MgGaVS3Se (Cm)

MgGaVS3Se was built from HgGaAlS3Se (P1) by replacing Hg by Mg, then rearranging the Ga and Mg atoms into a pattern of space group Cm, then replacing Al by V.

Method
Structure relaxed by r2SCAN in the program VASP. Also run on that structure: the hybrid HSE06 (VASP).

Computing times, on virtual CPUs of a shared Intel Xeon server
Method | k-points | One run
r2SCAN (VASP) | 4×4×4 | not given
HSE06 (VASP) | 3×3×2 | not given
PBEsol+DMFT (w2dynamics) | 6×6×4 | 31 min on 8 CPUs
One run is the wall time to compute the 14-atom cell from scratch, at fixed geometry with those k-points, plus any analysis of its bands, orbitals and charges, which differs between methods. DMFT's k-points and times are for primitive cells, which can have fewer atoms, and one run covers its bands and all the iterations of its loop.

The formation energy's elemental references include the S8 molecule. Bulk MgGaVS3Se was computed with parallel spins. At its relaxed geometry under PBEsol, one antiparallel start ends within 15 meV per magnetic atom, so the true order is left open.

Properties
Property | Method and value
Band gap (eV) | r2SCAN gives 0.80, HSE06 gives 2.12
Formation energy (eV/atom) | r2SCAN gives −1.028
Spin moment per atom (μB) | r2SCAN gives 0.29, HSE06 gives 0.29
Volume per atom (Å³) | r2SCAN gives 23.41

In r2SCAN the valence edge is mainly V d; the conduction edge is mainly V d. AM05 in the program ABINIT disagrees on the band gap, giving 0.06 eV. PBEsol in the program GPAW disagrees on the band gap, giving 0.09 eV. Dynamical mean-field theory (PBEsol+DMFT in w2dynamics; U = 4.9 eV and J = 0.64 eV on V d; a static U of 3 eV on S p and 3 eV on Se p) describes the paramagnet at 600 K. Such results depend on U and J, and a gap is typically 0.6 eV off. The paramagnet is an insulator, whose states are 72% V d just below the gap and 65% just above. It has a gap of about 0.9 eV and unscreened d moments of up to 2.0 μB.

Stability
At 0 K, the machine-learned potential MACE-MPA-0 finds no imaginary vibration in a supercell of 56 atoms.

Structure
{"space_group": "Cm (No. 8)", "abc_angstrom": [10.885, 7.76, 7.762], "angles": [90, 90.66, 90], "sites": [["V", "2a", 0.4981, 0, 0.7641], ["V", "2a", 0.9973, 0, 0.2411], ["S", "2a", 0.6357, 0, 0.998], ["S", "2a", 0.1109, 0, 0.4857], ["S", "4b", 0.3802, 0.2485, 0.7576], ["S", "4b", 0.3795, 0.2517, 0.237], ["Ga", "4b", 0.2604, 0.2537, 0.9952], ["Mg", "4b", 0.2472, 0.2455, 0.4957], ["Se", "2a", 0.1247, 0, 0.9809], ["Se", "2a", 0.6013, 0, 0.496]]}